Relaxed structures: K2SiAs2

One point defect at a time was put into K2SiAs2: Si vacancy; Ne interstitial; H interstitial. The perfect cell has 30 atoms. Its lattice was held, and the atoms relaxed.

K2SiAs2 (Ibam), relaxed in LDA (CP2K):
{"group": "Ibam", "cell": {"a": 6.789, "b": 12.967, "c": 6.275}, "sites": [["As", "8j", 0.1687, 0.396, 0], ["K", "8j", 0.1628, 0.1427, 0], ["Si", "4b", 0, 0.5, 0.25]]}

A neutral Si vacancy in K2SiAs2 (Ibam), 30-atom cell, relaxed in r2SCAN (our DFT code):
{"group": "C2", "cell": {"a": 9.454, "b": 13.317, "c": 14.51, "beta": 103.39}, "sites": [["As", "4c", 0.0154, 0.6663, 0.8769], ["As", "4c", 0.039, 0.3567, 0.6385], ["As", "4c", 0.1134, 0.1474, 0.2033], ["As", "4c", 0.1579, 0.8573, 0.6919], ["As", "4c", 0.1753, 0.8158, 0.9643], ["As", "4c", 0.1952, 0.1559, 0.477], ["K", "4c", 0.0054, 0.3882, 0.1371], ["K", "4c", 0.0384, 0.6112, 0.6381], ["K", "4c", 0.1228, 0.8881, 0.1891], ["K", "4c", 0.157, 0.1146, 0.6936], ["K", "4c", 0.1888, 0.8993, 0.4681], ["K", "4c", 0.196, 0.094, 0.9652], ["Si", "2b", 0, 0.2565, 0.5], ["Si", "4c", 0.1533, 0.2542, 0.3379], ["Si", "4c", 0.1967, 0.7476, 0.8225]]}

A neutral Si vacancy in K2SiAs2 (Ibam), 30-atom cell, relaxed in PBEsol (our DFT code):
{"group": "C2", "cell": {"a": 9.388, "b": 13.213, "c": 14.436, "beta": 103.72}, "sites": [["As", "4c", 0.0133, 0.6651, 0.8796], ["As", "4c", 0.0381, 0.3593, 0.6385], ["As", "4c", 0.1147, 0.145, 0.203], ["As", "4c", 0.158, 0.8598, 0.6933], ["As", "4c", 0.1707, 0.8161, 0.9666], ["As", "4c", 0.1952, 0.1539, 0.4767], ["K", "4c", 0.0052, 0.3874, 0.1369], ["K", "4c", 0.0381, 0.6124, 0.6388], ["K", "4c", 0.1235, 0.8873, 0.1909], ["K", "4c", 0.1561, 0.1162, 0.6939], ["K", "4c", 0.1894, 0.8988, 0.4688], ["K", "4c", 0.1945, 0.0934, 0.9655], ["Si", "2b", 0, 0.2567, 0.5], ["Si", "4c", 0.1539, 0.2544, 0.3375], ["Si", "4c", 0.1958, 0.7477, 0.824]]}

A neutral Ne interstitial in K2SiAs2 (Ibam), 30-atom cell, relaxed in r2SCAN (our DFT code):
{"group": "C2", "cell": {"a": 9.454, "b": 13.317, "c": 14.51, "beta": 103.39}, "sites": [["As", "4c", 0.0252, 0.6834, 0.1387], ["As", "4c", 0.0301, 0.9834, 0.639], ["As", "4c", 0.1359, 0.184, 0.1927], ["As", "4c", 0.1472, 0.4797, 0.6999], ["As", "4c", 0.1885, 0.1864, 0.4686], ["As", "4c", 0.1962, 0.4837, 0.9749], ["K", "4c", 0.0233, 0.9396, 0.1368], ["K", "4c", 0.03, 0.7293, 0.6442], ["K", "4c", 0.1369, 0.4399, 0.195], ["K", "4c", 0.1433, 0.2258, 0.6961], ["K", "4c", 0.1935, 0.2282, 0.9708], ["K", "4c", 0.2001, 0.4371, 0.472], ["Ne", "2b", 0, 0.5818, 0.5], ["Si", "2a", 0, 0.5836, 0], ["Si", "2b", 0, 0.0846, 0.5], ["Si", "4c", 0.1637, 0.0833, 0.3313], ["Si", "4c", 0.1709, 0.5828, 0.8359]]}

A neutral Ne interstitial in K2SiAs2 (Ibam), 30-atom cell, relaxed in PBEsol (our DFT code):
{"group": "C2", "cell": {"a": 9.388, "b": 13.213, "c": 14.436, "beta": 103.72}, "sites": [["As", "4c", 0.0249, 0.6857, 0.1386], ["As", "4c", 0.0302, 0.9815, 0.6392], ["As", "4c", 0.136, 0.1862, 0.1928], ["As", "4c", 0.1475, 0.4775, 0.7001], ["As", "4c", 0.1883, 0.1882, 0.4685], ["As", "4c", 0.1961, 0.4817, 0.9749], ["K", "4c", 0.023, 0.9406, 0.1366], ["K", "4c", 0.0301, 0.7294, 0.6454], ["K", "4c", 0.1367, 0.4409, 0.1949], ["K", "4c", 0.1432, 0.2249, 0.6961], ["K", "4c", 0.1934, 0.2275, 0.9708], ["K", "4c", 0.2021, 0.4366, 0.4718], ["Ne", "2b", 0, 0.5817, 0.5], ["Si", "2a", 0, 0.5837, 0], ["Si", "2b", 0, 0.0845, 0.5], ["Si", "4c", 0.1638, 0.0832, 0.3313], ["Si", "4c", 0.171, 0.5828, 0.8359]]}

A neutral H interstitial in K2SiAs2 (Ibam), 30-atom cell, relaxed in r2SCAN (our DFT code):
31
Lattice="-3.5001 6.6584 -3.1773 -3.5001 -6.6584 -3.1773 -7.0002 0 12.7093" pbc="T T T"
Si -7.048 -0.038 -4.827
As -5.869 1.337 -3.299
K -4.734 -1.851 -3.19
Si -7.066 0.06 -1.671
K -2.373 -1.969 -0.125
As -5.827 -1.238 -0.096
As -8.241 1.378 -0.077
K -4.771 2.028 -0.069
As -4.807 5.414 -0.069
K -5.934 -4.646 0.021
As -1.399 1.335 -0.014
Si -7.053 0.038 1.499
K -8.239 -4.767 3.091
K -4.728 -1.877 3.091
As -8.219 -1.341 3.054
As -5.914 1.361 3.113
K -9.426 1.894 3.082
K -5.895 4.782 3.086
Si -7.074 -0.023 4.674
As -9.362 -5.415 6.235
K -9.426 -1.997 6.229
As -5.873 -1.362 6.243
K -11.65 1.783 6.229
K -8.173 4.649 6.191
As -8.27 1.255 6.282
Si -7.073 -0.082 7.847
H -10.854 -4.284 9.074
As -8.251 -1.478 9.389
K -9.368 1.853 9.42
As -9.393 5.257 9.482
Si -7.042 -0.153 10.956

A neutral H interstitial in K2SiAs2 (Ibam), 30-atom cell, relaxed in PBEsol (our DFT code):
31
Lattice="-3.4657 6.6066 -3.1658 -3.4657 -6.6066 -3.1658 -6.9315 0 12.6632" pbc="T T T"
Si -6.982 -0.058 -4.807
As -5.816 1.347 -3.301
K -4.688 -1.815 -3.195
Si -7.001 0.043 -1.671
K -2.374 -1.988 -0.108
As -5.769 -1.278 -0.105
As -1.36 1.293 -0.07
As -8.167 1.377 -0.082
K -4.738 1.981 -0.07
As -4.766 5.32 -0.082
K -5.883 -4.652 0.001
Si -6.985 0.021 1.488
As -8.149 -1.357 3.046
K -8.156 -4.734 3.077
K -4.691 -1.866 3.085
As -5.844 1.367 3.087
K -9.323 1.873 3.055
K -5.844 4.742 3.075
Si -7.003 -0.016 4.652
As -9.293 -5.308 6.231
K -9.322 -1.946 6.21
As -5.826 -1.371 6.232
K -11.5 1.763 6.2
K -8.098 4.658 6.18
As -8.174 1.303 6.252
Si -7.006 -0.055 7.82
H -10.661 -4.242 9.194
K -9.306 1.851 9.346
As -8.19 -1.447 9.377
As -9.305 5.205 9.431
Si -6.98 -0.121 10.924

A neutral H interstitial in K2SiAs2 (Ibam), 30-atom cell, relaxed in LDA (CP2K):
31
Lattice="-3.3947 6.4836 -3.1376 -3.3947 -6.4836 -3.1376 -6.7894 0 12.5504" pbc="T T T"
Si -6.842 -0.057 -4.765
As -5.686 1.35 -3.275
K -4.593 -1.787 -3.168
Si -6.858 0.045 -1.659
K -2.332 -1.939 -0.101
As -5.63 -1.271 -0.109
As -1.351 1.287 -0.082
As -8.016 1.372 -0.082
K -4.636 1.946 -0.069
As -4.682 5.195 -0.077
K -5.769 -4.567 -0.008
Si -6.84 0.021 1.473
As -7.994 -1.357 3.017
K -9.146 1.831 3.025
K -5.734 4.654 3.046
K -7.976 -4.65 3.051
K -4.584 -1.832 3.056
As -5.71 1.364 3.061
Si -6.858 -0.017 4.608
K -9.143 -1.907 6.147
K -11.254 1.728 6.147
K -7.922 4.575 6.117
As -9.097 -5.19 6.18
As -5.696 -1.373 6.175
As -8.013 1.304 6.193
Si -6.867 -0.057 7.748
H -10.411 -4.152 9.162
As -8.044 -1.443 9.297
K -9.129 1.817 9.259
As -9.099 5.09 9.343
Si -6.84 -0.124 10.83
